Relaxed structures: ZrNb2CN2

In ZrNb2CN2, every Nb atom was replaced by Mo or Ta. Each began in the structure of ZrNb2CN2, and the atoms and the lattice relaxed within its symmetry.

ZrNb2CN2 (I4mm), relaxed in r2SCAN:
{"group": "I4mm", "cell": {"a": 3.164, "c": 13.71}, "sites": [["C", "2a", 0, 0, 0.3345], ["N", "2a", 0, 0, 0.0028], ["N", "2a", 0, 0, 0.6641], ["Nb", "2a", 0, 0, 0.1773], ["Nb", "2a", 0, 0, 0.8256], ["Zr", "2a", 0, 0, 0.4957]]}

ZrNb2CN2 (I4mm), relaxed in PBEsol:
{"group": "I4mm", "cell": {"a": 3.147, "c": 13.539}, "sites": [["C", "2a", 0, 0, 0.3337], ["N", "2a", 0, 0, 0.0021], ["N", "2a", 0, 0, 0.6651], ["Nb", "2a", 0, 0, 0.1753], ["Nb", "2a", 0, 0, 0.8271], ["Zr", "2a", 0, 0, 0.4966]]}

ZrMo2CN2 (I4mm), unstable to distortion according to a learned potential, relaxed in PBEsol:
{"group": "I4mm", "cell": {"a": 3.103, "c": 13.412}, "sites": [["C", "2a", 0, 0, 0.3323], ["Mo", "2a", 0, 0, 0.182], ["Mo", "2a", 0, 0, 0.825], ["N", "2a", 0, 0, 0.6655], ["N", "2a", 0, 0, 0.9978], ["Zr", "2a", 0, 0, 0.4973]]}

ZrTa2CN2 (I4mm), relaxed in PBEsol:
{"group": "I4mm", "cell": {"a": 3.145, "c": 13.443}, "sites": [["C", "2a", 0, 0, 0.3316], ["N", "2a", 0, 0, 0.0011], ["N", "2a", 0, 0, 0.6676], ["Ta", "2a", 0, 0, 0.1718], ["Ta", "2a", 0, 0, 0.8303], ["Zr", "2a", 0, 0, 0.4976]]}

ZrMo2CN2 (I4mm), held on the lattice of ZrNb2CN2, relaxed in r2SCAN:
{"group": "I4mm", "cell": {"a": 3.164, "c": 13.71}, "sites": [["C", "2a", 0, 0, 0.3325], ["Mo", "2a", 0, 0, 0.1881], ["Mo", "2a", 0, 0, 0.8259], ["N", "2a", 0, 0, 0.6628], ["N", "2a", 0, 0, 0.9941], ["Zr", "2a", 0, 0, 0.4966]]}

ZrMo2CN2 (I4mm), held on the lattice of ZrNb2CN2, relaxed in PBEsol:
{"group": "I4mm", "cell": {"a": 3.147, "c": 13.539}, "sites": [["C", "2a", 0, 0, 0.3321], ["Mo", "2a", 0, 0, 0.1845], ["Mo", "2a", 0, 0, 0.8255], ["N", "2a", 0, 0, 0.665], ["N", "2a", 0, 0, 0.996], ["Zr", "2a", 0, 0, 0.4969]]}
